Relaxed structures: Y2ScInN4

One point defect at a time was put into Y2ScInN4: N vacancy (next to 2 In, 1 Sc and 3 Y); Y-on-Sc antisite. The perfect cell has 32 atoms. Its lattice was held, and the atoms relaxed.

Y2ScInN4 (I-4m2), relaxed in PBE (GPAW):
{"group": "I-4m2", "cell": {"a": 4.782, "c": 9.45}, "sites": [["In", "2c", 0, 0.5, 0.25], ["N", "4e", 0, 0, 0.2599], ["N", "4f", 0, 0.5, 0.5016], ["Sc", "2b", 0, 0, 0.5], ["Y", "2a", 0, 0, 0], ["Y", "2d", 0, 0.5, 0.75]]}

A neutral N vacancy (next to 2 In, 1 Sc and 3 Y) in Y2ScInN4 (I-4m2), 32-atom cell, relaxed in r2SCAN (VASP):
31
Lattice="4.775 4.775 0 -4.775 4.775 0 0 -4.775 9.4282" pbc="T T T"
Y 0 0 0.021
Sc -2.388 2.388 0.009
N 0 2.38 0.035
Sc 2.388 2.388 0.009
N 0 7.17 0.035
Y 0 4.775 0.079
N -2.388 2.388 2.27
N 2.388 2.388 2.27
Y 0 2.396 2.356
In -2.384 4.775 2.359
N 0 4.775 2.43
In 2.384 4.775 2.359
Y 0 7.154 2.356
N 0 0 2.453
Sc 0 0 4.577
N -2.35 0 4.736
N 2.35 0 4.736
Y -2.388 2.388 4.722
N 0 2.41 4.669
Y 2.388 2.388 4.722
Sc 0 4.775 4.701
N 0 7.14 4.669
N 0 4.775 6.983
In 0 -2.282 7.072
Y -2.474 0 7.082
Y 2.474 0 7.082
In 0 2.282 7.072
N -2.388 2.388 7.159
N 2.388 2.388 7.159
N -2.379 0 9.419
N 2.379 0 9.419

A neutral N vacancy (next to 2 In, 1 Sc and 3 Y) in Y2ScInN4 (I-4m2), 32-atom cell, relaxed in PBE (GPAW):
31
Lattice="4.7823 4.7823 0 -4.7823 4.7823 0 0 -4.7823 9.4501" pbc="T T T"
Y 0 0 0.024
Sc -2.391 2.391 0.01
N 0 2.384 0.047
Sc 2.391 2.391 0.01
N 0 7.18 0.047
Y 0 4.782 0.087
N -2.391 2.391 2.275
N 2.391 2.391 2.275
Y 0 2.401 2.361
In -2.388 4.782 2.365
N 0 4.782 2.435
In 2.388 4.782 2.365
Y 0 7.164 2.361
N 0 0 2.459
Sc 0 0 4.578
Y -2.391 2.391 4.731
N 0 2.411 4.668
Y 2.391 2.391 4.731
Sc 0 4.782 4.71
N 0 7.154 4.668
N -2.353 0 4.76
N 2.353 0 4.76
N 0 4.782 6.998
In 0 -2.273 7.088
Y -2.49 0 7.099
Y 2.49 0 7.099
In 0 2.273 7.088
N -2.391 2.391 7.176
N 2.391 2.391 7.176
N -2.383 0 9.428
N 2.383 0 9.428

A neutral Y-on-Sc antisite in Y2ScInN4 (I-4m2), 32-atom cell, relaxed in r2SCAN (VASP):
{"group": "I-42m", "cell": {"a": 6.753, "c": 18.856}, "sites": [["In", "8i", 0.2492, 0.2492, 0.3741], ["N", "4e", 0, 0, 0.1247], ["N", "4e", 0, 0, 0.3792], ["N", "8h", 0, 0.5, 0.13], ["N", "8i", 0.2449, 0.2449, 0.5006], ["N", "8i", 0.25, 0.25, 0.2501], ["Sc", "2b", 0, 0, 0.5], ["Sc", "4d", 0, 0.5, 0.25], ["Y", "2a", 0, 0, 0], ["Y", "4c", 0, 0.5, 0], ["Y", "4e", 0, 0, 0.2499], ["Y", "8i", 0.248, 0.248, 0.626]]}

A neutral Y-on-Sc antisite in Y2ScInN4 (I-4m2), 32-atom cell, relaxed in PBE (GPAW):
{"group": "I-42m", "cell": {"a": 6.763, "c": 18.9}, "sites": [["In", "8i", 0.2492, 0.2492, 0.3741], ["N", "4e", 0, 0, 0.1248], ["N", "4e", 0, 0, 0.3793], ["N", "8h", 0, 0.5, 0.1301], ["N", "8i", 0.2449, 0.2449, 0.5014], ["N", "8i", 0.25, 0.25, 0.7494], ["Sc", "2b", 0, 0, 0.5], ["Sc", "4d", 0, 0.5, 0.25], ["Y", "2a", 0, 0, 0], ["Y", "4c", 0, 0.5, 0], ["Y", "4e", 0, 0, 0.2498], ["Y", "8i", 0.2479, 0.2479, 0.6261]]}
